Relaxed structures: Ti4Pt4In2BiSb

A uniaxial stress strained Ti4Pt4In2BiSb along [110]. Positive strain is tensile. The atoms and the rest of the lattice relaxed, so that the only stress is the imposed one.

Ti4Pt4In2BiSb (I-4), relaxed in r2SCAN:
{"group": "I-4", "cell": {"a": 6.221, "c": 12.487}, "sites": [["Bi", "2d", 0, 0.5, 0.75], ["In", "2a", 0, 0, 0], ["In", "2c", 0, 0.5, 0.25], ["Pt", "8g", 0.2444, 0.2496, 0.3773], ["Sb", "2b", 0, 0, 0.5], ["Ti", "4e", 0, 0, 0.2448], ["Ti", "4f", 0, 0.5, 0.0058]]}

Ti4Pt4In2BiSb (I-4), relaxed in r2SCAN+D3(BJ)-ATM:
{"group": "I-4", "cell": {"a": 6.202, "c": 12.448}, "sites": [["Bi", "2d", 0, 0.5, 0.75], ["In", "2a", 0, 0, 0], ["In", "2c", 0, 0.5, 0.25], ["Pt", "8g", 0.2445, 0.2495, 0.3773], ["Sb", "2b", 0, 0, 0.5], ["Ti", "4e", 0, 0, 0.2449], ["Ti", "4f", 0, 0.5, 0.0057]]}

Ti4Pt4In2BiSb (I-4), +1.5% uniaxial strain along [110], relaxed in r2SCAN:
{"group": "C2", "cell": {"a": 8.769, "b": 12.41, "c": 6.257, "beta": 134.48}, "sites": [["Bi", "2b", 0, 0.2485, 0.5], ["In", "2a", 0, 0.999, 0], ["In", "2b", 0, 0.7493, 0.5], ["Pt", "4c", 0.2438, 0.6232, 0.9938], ["Pt", "4c", 0.2495, 0.3779, 0.4944], ["Sb", "2a", 0, 0.4988, 0], ["Ti", "2a", 0, 0.2454, 0], ["Ti", "2a", 0, 0.7555, 0], ["Ti", "2b", 0, 0.5064, 0.5], ["Ti", "2b", 0, 0.9948, 0.5]]}

Ti4Pt4In2BiSb (I-4), +1.5% uniaxial strain along [110], relaxed in PBEsol:
{"group": "C2", "cell": {"a": 8.721, "b": 12.334, "c": 6.223, "beta": 134.48}, "sites": [["Bi", "2b", 0, 0.2485, 0.5], ["In", "2a", 0, 0.999, 0], ["In", "2b", 0, 0.7492, 0.5], ["Pt", "4c", 0.2439, 0.6232, 0.994], ["Pt", "4c", 0.2494, 0.3779, 0.4943], ["Sb", "2a", 0, 0.4987, 0], ["Ti", "2a", 0, 0.2458, 0], ["Ti", "2a", 0, 0.7553, 0], ["Ti", "2b", 0, 0.506, 0.5], ["Ti", "2b", 0, 0.9952, 0.5]]}

Ti4Pt4In2BiSb (I-4), +1.5% uniaxial strain along [110], relaxed in r2SCAN+D3(BJ)-ATM:
{"group": "C2", "cell": {"a": 8.743, "b": 12.371, "c": 6.239, "beta": 134.48}, "sites": [["Bi", "2b", 0, 0.2485, 0.5], ["In", "2a", 0, 0.999, 0], ["In", "2b", 0, 0.7493, 0.5], ["Pt", "4c", 0.2439, 0.6232, 0.994], ["Pt", "4c", 0.2494, 0.3779, 0.4944], ["Sb", "2a", 0, 0.4987, 0], ["Ti", "2a", 0, 0.2455, 0], ["Ti", "2a", 0, 0.7555, 0], ["Ti", "2b", 0, 0.5063, 0.5], ["Ti", "2b", 0, 0.995, 0.5]]}

Ti4Pt4In2BiSb (I-4), +3% uniaxial strain along [110], relaxed in r2SCAN:
{"group": "C2", "cell": {"a": 8.742, "b": 12.338, "c": 6.295, "beta": 133.96}, "sites": [["Bi", "2b", 0, 0.2471, 0.5], ["In", "2a", 0, 0.9982, 0], ["In", "2b", 0, 0.7487, 0.5], ["Pt", "4c", 0.2432, 0.6238, 0.9927], ["Pt", "4c", 0.2494, 0.3785, 0.4949], ["Sb", "2a", 0, 0.4976, 0], ["Ti", "2a", 0, 0.2459, 0], ["Ti", "2a", 0, 0.7557, 0], ["Ti", "2b", 0, 0.5068, 0.5], ["Ti", "2b", 0, 0.9953, 0.5]]}

Ti4Pt4In2BiSb (I-4), +3% uniaxial strain along [110], relaxed in PBEsol:
{"group": "C2", "cell": {"a": 8.694, "b": 12.261, "c": 6.26, "beta": 133.97}, "sites": [["Bi", "2b", 0, 0.2471, 0.5], ["In", "2a", 0, 0.9981, 0], ["In", "2b", 0, 0.7486, 0.5], ["Pt", "4c", 0.2432, 0.6238, 0.993], ["Pt", "4c", 0.2492, 0.3785, 0.4947], ["Sb", "2a", 0, 0.4975, 0], ["Ti", "2a", 0, 0.2463, 0], ["Ti", "2a", 0, 0.7555, 0], ["Ti", "2b", 0, 0.5065, 0.5], ["Ti", "2b", 0, 0.9958, 0.5]]}

Ti4Pt4In2BiSb (I-4), +3% uniaxial strain along [110], relaxed in r2SCAN+D3(BJ)-ATM:
{"group": "C2", "cell": {"a": 8.716, "b": 12.299, "c": 6.276, "beta": 133.96}, "sites": [["Bi", "2b", 0, 0.2471, 0.5], ["In", "2a", 0, 0.9981, 0], ["In", "2b", 0, 0.7487, 0.5], ["Pt", "4c", 0.2433, 0.6238, 0.9929], ["Pt", "4c", 0.2493, 0.3785, 0.4948], ["Sb", "2a", 0, 0.4976, 0], ["Ti", "2a", 0, 0.246, 0], ["Ti", "2a", 0, 0.7557, 0], ["Ti", "2b", 0, 0.5067, 0.5], ["Ti", "2b", 0, 0.9955, 0.5]]}

Ti4Pt4In2BiSb (I-4), +4.5% uniaxial strain along [110], relaxed in r2SCAN:
{"group": "C2", "cell": {"a": 8.717, "b": 12.273, "c": 6.333, "beta": 133.46}, "sites": [["Bi", "2b", 0, 0.2459, 0.5], ["In", "2a", 0, 0.9974, 0], ["In", "2b", 0, 0.7482, 0.5], ["Pt", "4c", 0.2425, 0.6244, 0.9916], ["Pt", "4c", 0.2493, 0.3791, 0.4953], ["Sb", "2a", 0, 0.4965, 0], ["Ti", "2a", 0, 0.2463, 0], ["Ti", "2a", 0, 0.7558, 0], ["Ti", "2b", 0, 0.5071, 0.5], ["Ti", "2b", 0, 0.9958, 0.5]]}

Ti4Pt4In2BiSb (I-4), +4.5% uniaxial strain along [110], relaxed in PBEsol:
{"group": "C2", "cell": {"a": 8.669, "b": 12.194, "c": 6.299, "beta": 133.47}, "sites": [["Bi", "2b", 0, 0.2458, 0.5], ["In", "2a", 0, 0.9972, 0], ["In", "2b", 0, 0.748, 0.5], ["Pt", "4c", 0.2426, 0.6244, 0.9919], ["Pt", "4c", 0.2492, 0.3792, 0.4951], ["Sb", "2a", 0, 0.4964, 0], ["Ti", "2a", 0, 0.2468, 0], ["Ti", "2a", 0, 0.7556, 0], ["Ti", "2b", 0, 0.5068, 0.5], ["Ti", "2b", 0, 0.9962, 0.5]]}

Ti4Pt4In2BiSb (I-4), +4.5% uniaxial strain along [110], relaxed in r2SCAN+D3(BJ)-ATM:
{"group": "C2", "cell": {"a": 8.69, "b": 12.234, "c": 6.314, "beta": 133.46}, "sites": [["Bi", "2b", 0, 0.2458, 0.5], ["In", "2a", 0, 0.9973, 0], ["In", "2b", 0, 0.7481, 0.5], ["Pt", "4c", 0.2426, 0.6244, 0.9918], ["Pt", "4c", 0.2492, 0.3791, 0.4953], ["Sb", "2a", 0, 0.4965, 0], ["Ti", "2a", 0, 0.2465, 0], ["Ti", "2a", 0, 0.7558, 0], ["Ti", "2b", 0, 0.507, 0.5], ["Ti", "2b", 0, 0.996, 0.5]]}

Ti4Pt4In2BiSb (I-4), +4.5% uniaxial strain along [110], other dimensions held, relaxed in r2SCAN:
{"group": "C2", "cell": {"a": 8.798, "b": 12.488, "c": 6.362, "beta": 133.74}, "sites": [["Bi", "2b", 0, 0.2533, 0.5], ["In", "2a", 0, 0.0021, 0], ["In", "2b", 0, 0.7514, 0.5], ["Pt", "4c", 0.2455, 0.6211, 0.4953], ["Pt", "4c", 0.2487, 0.8759, 0.9913], ["Sb", "2a", 0, 0.5028, 0], ["Ti", "2a", 0, 0.2441, 0], ["Ti", "2a", 0, 0.7545, 0], ["Ti", "2b", 0, 0.5052, 0.5], ["Ti", "2b", 0, 0.9926, 0.5]]}

Ti4Pt4In2BiSb (I-4), +4.5% uniaxial strain along [110], other dimensions held, relaxed in PBEsol:
{"group": "C2", "cell": {"a": 8.749, "b": 12.413, "c": 6.327, "beta": 133.74}, "sites": [["Bi", "2b", 0, 0.2534, 0.5], ["In", "2a", 0, 0.0023, 0], ["In", "2b", 0, 0.7515, 0.5], ["Pt", "4c", 0.2454, 0.6211, 0.495], ["Pt", "4c", 0.249, 0.8759, 0.9917], ["Sb", "2a", 0, 0.5028, 0], ["Ti", "2a", 0, 0.2444, 0], ["Ti", "2a", 0, 0.754, 0], ["Ti", "2b", 0, 0.5047, 0.5], ["Ti", "2b", 0, 0.9929, 0.5]]}

Ti4Pt4In2BiSb (I-4), +4.5% uniaxial strain along [110], other dimensions held, relaxed in r2SCAN+D3(BJ)-ATM:
{"group": "C2", "cell": {"a": 8.771, "b": 12.448, "c": 6.343, "beta": 133.74}, "sites": [["Bi", "2b", 0, 0.2534, 0.5], ["In", "2a", 0, 0.0022, 0], ["In", "2b", 0, 0.7515, 0.5], ["Pt", "4c", 0.2455, 0.6211, 0.4953], ["Pt", "4c", 0.2489, 0.8759, 0.9916], ["Sb", "2a", 0, 0.5028, 0], ["Ti", "2a", 0, 0.2441, 0], ["Ti", "2a", 0, 0.7543, 0], ["Ti", "2b", 0, 0.505, 0.5], ["Ti", "2b", 0, 0.9927, 0.5]]}
